Relaxed structures: SrHfO3

In SrHfO3, one Sr atom in 8 (8-fold site) was replaced by K, Sc or Lu. All runs used one cell of 40 atoms, in which the atoms and the lattice relaxed.

SrHfO3 (Cmcm), relaxed in r2SCAN+D3(BJ)-ATM:
{"group": "Cmcm", "cell": {"a": 8.112, "b": 8.212, "c": 8.167}, "sites": [["Hf", "8d", 0.25, 0.25, 0], ["O", "8e", 0.214, 0, 0], ["O", "8f", 0, 0.2835, 0.044], ["O", "8g", 0.2047, 0.254, 0.75], ["Sr", "4c", 0, 0.0066, 0.25], ["Sr", "4c", 0, 0.4899, 0.75]]}

K substituting for Sr (8-fold site) in SrHfO3 (Cmcm), 1 in 8, relaxed in r2SCAN:
{"group": "Imm2", "cell": {"a": 8.155, "b": 16.377, "c": 8.242}, "sites": [["Hf", "8e", 0.249, 0.125, 0.2499], ["Hf", "8e", 0.2497, 0.3752, 0.25], ["K", "2a", 0, 0, 0.0042], ["O", "4c", 0.2054, 0.5, 0.7519], ["O", "4c", 0.2174, 0, 0.7295], ["O", "4d", 0, 0.108, 0.2885], ["O", "4d", 0, 0.1455, 0.7227], ["O", "4d", 0, 0.3529, 0.7263], ["O", "4d", 0, 0.3966, 0.2787], ["O", "8e", 0.2059, 0.2502, 0.2514], ["O", "8e", 0.2162, 0.3713, 0.9998], ["O", "8e", 0.2308, 0.1288, 0.9999], ["Sr", "2a", 0, 0, 0.5073], ["Sr", "2b", 0, 0.5, 0.0113], ["Sr", "2b", 0, 0.5, 0.5098], ["Sr", "4d", 0, 0.2502, 0.993], ["Sr", "4d", 0, 0.2511, 0.4912]]}

K substituting for Sr (8-fold site) in SrHfO3 (Cmcm), 1 in 8, relaxed in PBEsol:
{"group": "Imm2", "cell": {"a": 8.117, "b": 16.317, "c": 8.206}, "sites": [["Hf", "8e", 0.249, 0.1251, 0.2502], ["Hf", "8e", 0.2495, 0.3751, 0.2498], ["K", "2a", 0, 0, 0.0046], ["O", "4c", 0.2038, 0.5, 0.7517], ["O", "4c", 0.2165, 0, 0.7272], ["O", "4d", 0, 0.1074, 0.2924], ["O", "4d", 0, 0.1461, 0.7196], ["O", "4d", 0, 0.352, 0.7228], ["O", "4d", 0, 0.3978, 0.2827], ["O", "8e", 0.2034, 0.2502, 0.2515], ["O", "8e", 0.2116, 0.3709, 0.9997], ["O", "8e", 0.2273, 0.1291, 0.9999], ["Sr", "2a", 0, 0, 0.5084], ["Sr", "2b", 0, 0.5, 0.0129], ["Sr", "2b", 0, 0.5, 0.5118], ["Sr", "4d", 0, 0.2499, 0.9926], ["Sr", "4d", 0, 0.2512, 0.4901]]}

K substituting for Sr (8-fold site) in SrHfO3 (Cmcm), 1 in 8, relaxed in r2SCAN+D3(BJ)-ATM:
{"group": "Imm2", "cell": {"a": 8.137, "b": 16.343, "c": 8.229}, "sites": [["Hf", "8e", 0.249, 0.125, 0.2499], ["Hf", "8e", 0.2497, 0.3752, 0.25], ["K", "2a", 0, 0, 0.0041], ["O", "4c", 0.2047, 0.5, 0.752], ["O", "4c", 0.2167, 0, 0.7295], ["O", "4d", 0, 0.1077, 0.2886], ["O", "4d", 0, 0.1458, 0.7227], ["O", "4d", 0, 0.3525, 0.7262], ["O", "4d", 0, 0.397, 0.2788], ["O", "8e", 0.2052, 0.2502, 0.2512], ["O", "8e", 0.2161, 0.3713, 0.9998], ["O", "8e", 0.2306, 0.1288, 0.9999], ["Sr", "2a", 0, 0, 0.5073], ["Sr", "2b", 0, 0.5, 0.0113], ["Sr", "2b", 0, 0.5, 0.5099], ["Sr", "4d", 0, 0.25, 0.993], ["Sr", "4d", 0, 0.2511, 0.4912]]}

Sc substituting for Sr (8-fold site) in SrHfO3 (Cmcm), 1 in 8, spin-polarized, relaxed in r2SCAN:
{"group": "Imm2", "cell": {"a": 8.06, "b": 16.38, "c": 8.19}, "sites": [["Hf", "8e", 0.2475, 0.1234, 0.7508], ["Hf", "8e", 0.2481, 0.1245, 0.2499], ["O", "4c", 0.193, 0, 0.2566], ["O", "4c", 0.207, 0.5, 0.2383], ["O", "4d", 0, 0.1119, 0.6955], ["O", "4d", 0, 0.149, 0.2897], ["O", "4d", 0, 0.3573, 0.297], ["O", "4d", 0, 0.3962, 0.7059], ["O", "8e", 0.1943, 0.1136, 0.9992], ["O", "8e", 0.2059, 0.3742, 0.9983], ["O", "8e", 0.2135, 0.2501, 0.7436], ["Sc", "2a", 0, 0, 0.045], ["Sr", "2a", 0, 0, 0.4969], ["Sr", "2b", 0, 0.5, 0.4812], ["Sr", "2b", 0, 0.5, 0.9935], ["Sr", "4d", 0, 0.2477, 0.5135], ["Sr", "4d", 0, 0.2503, 0.0116]]}

Sc substituting for Sr (8-fold site) in SrHfO3 (Cmcm), 1 in 8, spin-polarized, relaxed in PBEsol:
{"group": "Imm2", "cell": {"a": 8.015, "b": 16.326, "c": 8.149}, "sites": [["Hf", "8e", 0.248, 0.1231, 0.7508], ["Hf", "8e", 0.2486, 0.1245, 0.2493], ["O", "4c", 0.1876, 0, 0.2591], ["O", "4c", 0.2041, 0.5, 0.2343], ["O", "4d", 0, 0.1122, 0.6927], ["O", "4d", 0, 0.1495, 0.2892], ["O", "4d", 0, 0.3571, 0.3028], ["O", "4d", 0, 0.3974, 0.7028], ["O", "8e", 0.188, 0.1095, 0.999], ["O", "8e", 0.2032, 0.3735, 0.9982], ["O", "8e", 0.2126, 0.25, 0.744], ["Sc", "2a", 0, 0, 0.0541], ["Sr", "2a", 0, 0, 0.4992], ["Sr", "2b", 0, 0.5, 0.4783], ["Sr", "2b", 0, 0.5, 0.9926], ["Sr", "4d", 0, 0.2461, 0.5144], ["Sr", "4d", 0, 0.2499, 0.0102]]}

Sc substituting for Sr (8-fold site) in SrHfO3 (Cmcm), 1 in 8, spin-polarized, relaxed in r2SCAN+D3(BJ)-ATM:
{"group": "Imm2", "cell": {"a": 8.042, "b": 16.354, "c": 8.173}, "sites": [["Hf", "8e", 0.2476, 0.1234, 0.2492], ["Hf", "8e", 0.2481, 0.1245, 0.7502], ["O", "4c", 0.193, 0, 0.743], ["O", "4c", 0.2067, 0.5, 0.762], ["O", "4d", 0, 0.1119, 0.3049], ["O", "4d", 0, 0.1491, 0.71], ["O", "4d", 0, 0.3571, 0.7023], ["O", "4d", 0, 0.3963, 0.2946], ["O", "8e", 0.1937, 0.1133, 0.0008], ["O", "8e", 0.2053, 0.3741, 0.0017], ["O", "8e", 0.2132, 0.2501, 0.2561], ["Sc", "2a", 0, 0, 0.9556], ["Sr", "2a", 0, 0, 0.5031], ["Sr", "2b", 0, 0.5, 0.0071], ["Sr", "2b", 0, 0.5, 0.519], ["Sr", "4d", 0, 0.2477, 0.4863], ["Sr", "4d", 0, 0.2502, 0.9886]]}

Lu substituting for Sr (8-fold site) in SrHfO3 (Cmcm), 1 in 8, relaxed in r2SCAN:
{"group": "Imm2", "cell": {"a": 8.066, "b": 16.442, "c": 8.174}, "sites": [["Hf", "8e", 0.2482, 0.3745, 0.2485], ["Hf", "8e", 0.2484, 0.1232, 0.2496], ["Lu", "2a", 0, 0, 0.9485], ["O", "4c", 0.1913, 0, 0.7444], ["O", "4c", 0.2097, 0.5, 0.7646], ["O", "4d", 0, 0.1127, 0.305], ["O", "4d", 0, 0.1439, 0.7125], ["O", "4d", 0, 0.3592, 0.6969], ["O", "4d", 0, 0.396, 0.2984], ["O", "8e", 0.1875, 0.1102, 0.0006], ["O", "8e", 0.2027, 0.3731, 0.0017], ["O", "8e", 0.2165, 0.2503, 0.2568], ["Sr", "2a", 0, 0, 0.5006], ["Sr", "2b", 0, 0.5, 0.0046], ["Sr", "2b", 0, 0.5, 0.5225], ["Sr", "4d", 0, 0.2454, 0.488], ["Sr", "4d", 0, 0.2481, 0.9876]]}

Lu substituting for Sr (8-fold site) in SrHfO3 (Cmcm), 1 in 8, relaxed in PBEsol:
{"group": "Imm2", "cell": {"a": 8.033, "b": 16.381, "c": 8.135}, "sites": [["Hf", "8e", 0.2479, 0.3746, 0.7514], ["Hf", "8e", 0.2486, 0.1233, 0.7505], ["Lu", "2a", 0, 0, 0.0523], ["O", "4c", 0.1901, 0, 0.2568], ["O", "4c", 0.2076, 0.5, 0.235], ["O", "4d", 0, 0.1124, 0.6929], ["O", "4d", 0, 0.1446, 0.2884], ["O", "4d", 0, 0.3584, 0.305], ["O", "4d", 0, 0.3967, 0.6997], ["O", "8e", 0.1859, 0.1099, 0.9994], ["O", "8e", 0.2004, 0.3729, 0.9984], ["O", "8e", 0.2154, 0.2502, 0.7425], ["Sr", "2a", 0, 0, 0.4991], ["Sr", "2b", 0, 0.5, 0.4763], ["Sr", "2b", 0, 0.5, 0.9956], ["Sr", "4d", 0, 0.2451, 0.513], ["Sr", "4d", 0, 0.248, 0.0132]]}

Lu substituting for Sr (8-fold site) in SrHfO3 (Cmcm), 1 in 8, relaxed in r2SCAN+D3(BJ)-ATM:
{"group": "Imm2", "cell": {"a": 8.048, "b": 16.413, "c": 8.156}, "sites": [["Hf", "8e", 0.2482, 0.3745, 0.7515], ["Hf", "8e", 0.2485, 0.1232, 0.7504], ["Lu", "2a", 0, 0, 0.0508], ["O", "4c", 0.1913, 0, 0.2556], ["O", "4c", 0.2094, 0.5, 0.2353], ["O", "4d", 0, 0.1126, 0.6948], ["O", "4d", 0, 0.1439, 0.2882], ["O", "4d", 0, 0.3591, 0.3038], ["O", "4d", 0, 0.3961, 0.7011], ["O", "8e", 0.1872, 0.1102, 0.9994], ["O", "8e", 0.202, 0.3731, 0.9983], ["O", "8e", 0.2165, 0.2502, 0.7432], ["Sr", "2a", 0, 0, 0.4992], ["Sr", "2b", 0, 0.5, 0.4775], ["Sr", "2b", 0, 0.5, 0.9948], ["Sr", "4d", 0, 0.2455, 0.5122], ["Sr", "4d", 0, 0.248, 0.0123]]}
